Relaxed structures: Ca2InGaN2

In Ca2InGaN2, one Ca atom in 8 (site 1 of 2) was replaced by Y or Yb. All runs used one cell of 24 atoms, in which the atoms and the lattice relaxed.

Ca2InGaN2 (P4mm), relaxed in GAM (VASP):
{"group": "P4mm", "cell": {"a": 3.664, "c": 8.048}, "sites": [["Ca", "1a", 0, 0, 0.0002], ["Ca", "1b", 0.5, 0.5, 0.2803], ["Ga", "1b", 0.5, 0.5, 0.7479], ["In", "1a", 0, 0, 0.559], ["N", "1a", 0, 0, 0.2975], ["N", "1b", 0.5, 0.5, 0.9791]]}

Y substituting for Ca (site 1 of 2) in Ca2InGaN2 (P4mm), 1 in 8, relaxed in r2SCAN (our DFT code):
{"group": "I4mm", "cell": {"a": 7.226, "c": 15.537}, "sites": [["Ca", "2a", 0, 0, 0.5015], ["Ca", "4b", 0, 0.5, 0.4999], ["Ca", "8c", 0.2471, 0.2471, 0.3572], ["Ga", "8c", 0.2484, 0.2484, 0.1319], ["In", "2a", 0, 0, 0.2162], ["In", "2a", 0, 0, 0.7171], ["In", "4b", 0, 0.5, 0.2154], ["N", "2a", 0, 0, 0.3511], ["N", "2a", 0, 0, 0.8542], ["N", "4b", 0, 0.5, 0.3494], ["N", "8c", 0.2422, 0.2422, 0.0121], ["Y", "2a", 0, 0, 0.9978]]}

Y substituting for Ca (site 1 of 2) in Ca2InGaN2 (P4mm), 1 in 8, relaxed in PBEsol (our DFT code):
{"group": "I4mm", "cell": {"a": 7.166, "c": 15.456}, "sites": [["Ca", "2a", 0, 0, 0.5015], ["Ca", "4b", 0, 0.5, 0.5], ["Ca", "8c", 0.2472, 0.2472, 0.357], ["Ga", "8c", 0.2484, 0.2484, 0.1319], ["In", "2a", 0, 0, 0.2164], ["In", "2a", 0, 0, 0.7173], ["In", "4b", 0, 0.5, 0.2155], ["N", "2a", 0, 0, 0.3517], ["N", "2a", 0, 0, 0.8549], ["N", "4b", 0, 0.5, 0.35], ["N", "8c", 0.2424, 0.2424, 0.0113], ["Y", "2a", 0, 0, 0.9982]]}

Y substituting for Ca (site 1 of 2) in Ca2InGaN2 (P4mm), 1 in 8, relaxed in GAM (VASP):
{"group": "I4mm", "cell": {"a": 7.324, "c": 15.926}, "sites": [["Ca", "2a", 0, 0, 0.5022], ["Ca", "4b", 0, 0.5, 0.0003], ["Ca", "8c", 0.2472, 0.2472, 0.3574], ["Ga", "8c", 0.2471, 0.2471, 0.1276], ["In", "2a", 0, 0, 0.2205], ["In", "2a", 0, 0, 0.7213], ["In", "4b", 0, 0.5, 0.219], ["N", "2a", 0, 0, 0.3536], ["N", "2a", 0, 0, 0.8573], ["N", "4b", 0, 0.5, 0.3513], ["N", "8c", 0.2421, 0.2421, 0.0094], ["Y", "2a", 0, 0, 0.9978]]}

Y substituting for Ca (site 1 of 2) in Ca2InGaN2 (P4mm), 1 in 8, relaxed in HSE06 (our DFT code):
{"group": "I4mm", "cell": {"a": 7.219, "c": 15.616}, "sites": [["Ca", "2a", 0, 0, 0.5009], ["Ca", "4b", 0, 0.5, 0.4993], ["Ca", "8c", 0.247, 0.247, 0.3577], ["Ga", "8c", 0.248, 0.248, 0.131], ["In", "2a", 0, 0, 0.2174], ["In", "2a", 0, 0, 0.7182], ["In", "4b", 0, 0.5, 0.2164], ["N", "2a", 0, 0, 0.3511], ["N", "2a", 0, 0, 0.8543], ["N", "4b", 0, 0.5, 0.3492], ["N", "8c", 0.2417, 0.2417, 0.012], ["Y", "2a", 0, 0, 0.9969]]}

Yb substituting for Ca (site 1 of 2) in Ca2InGaN2 (P4mm), 1 in 8, relaxed in r2SCAN (our DFT code) (doubtful):
{"group": "I4mm", "cell": {"a": 7.214, "c": 15.57}, "sites": [["Ca", "2a", 0, 0, 0.5012], ["Ca", "4b", 0, 0.5, 0.4998], ["Ca", "8c", 0.2485, 0.2485, 0.3582], ["Ga", "8c", 0.2478, 0.2478, 0.1308], ["In", "2a", 0, 0, 0.2162], ["In", "2a", 0, 0, 0.7176], ["In", "4b", 0, 0.5, 0.2158], ["N", "2a", 0, 0, 0.3505], ["N", "2a", 0, 0, 0.8535], ["N", "4b", 0, 0.5, 0.3491], ["N", "8c", 0.2441, 0.2441, 0.0121], ["Yb", "2a", 0, 0, 0.9988]]}

Yb substituting for Ca (site 1 of 2) in Ca2InGaN2 (P4mm), 1 in 8, relaxed in PBEsol (our DFT code) (doubtful: a missing or small moment may come from starting with too little spin, or none):
{"group": "I4mm", "cell": {"a": 7.153, "c": 15.489}, "sites": [["Ca", "2a", 0, 0, 0.5013], ["Ca", "4b", 0, 0.5, 0.4999], ["Ca", "8c", 0.2485, 0.2485, 0.358], ["Ga", "8c", 0.2478, 0.2478, 0.1309], ["In", "2a", 0, 0, 0.2164], ["In", "2a", 0, 0, 0.7179], ["In", "4b", 0, 0.5, 0.2159], ["N", "2a", 0, 0, 0.3512], ["N", "2a", 0, 0, 0.8544], ["N", "4b", 0, 0.5, 0.3497], ["N", "8c", 0.244, 0.244, 0.0113], ["Yb", "2a", 0, 0, 0.999]]}

Yb substituting for Ca (site 1 of 2) in Ca2InGaN2 (P4mm), 1 in 8, relaxed in GAM (VASP):
{"group": "I4mm", "cell": {"a": 7.314, "c": 16.071}, "sites": [["Ca", "2a", 0, 0, 0.5004], ["Ca", "4b", 0, 0.5, 0.4999], ["Ca", "8c", 0.2498, 0.2498, 0.8598], ["Ga", "8c", 0.248, 0.248, 0.1258], ["In", "2a", 0, 0, 0.2207], ["In", "2a", 0, 0, 0.721], ["In", "4b", 0, 0.5, 0.2202], ["N", "2a", 0, 0, 0.3515], ["N", "2a", 0, 0, 0.8525], ["N", "4b", 0, 0.5, 0.351], ["N", "8c", 0.2486, 0.2486, 0.0102], ["Yb", "2a", 0, 0, 0.0001]]}

Yb substituting for Ca (site 1 of 2) in Ca2InGaN2 (P4mm), 1 in 8, relaxed in HSE06 (our DFT code) (doubtful: a missing or small moment may come from starting with too little spin, or none):
{"group": "I4mm", "cell": {"a": 7.222, "c": 15.719}, "sites": [["Ca", "2a", 0, 0, 0.4999], ["Ca", "4b", 0, 0.5, 0.4992], ["Ca", "8c", 0.2489, 0.2489, 0.3595], ["Ga", "8c", 0.2493, 0.2493, 0.1293], ["In", "2a", 0, 0, 0.2173], ["In", "2a", 0, 0, 0.7186], ["In", "4b", 0, 0.5, 0.2176], ["N", "2a", 0, 0, 0.3493], ["N", "2a", 0, 0, 0.8513], ["N", "4b", 0, 0.5, 0.349], ["N", "8c", 0.2484, 0.2484, 0.0123], ["Yb", "2a", 0, 0, 0.9995]]}
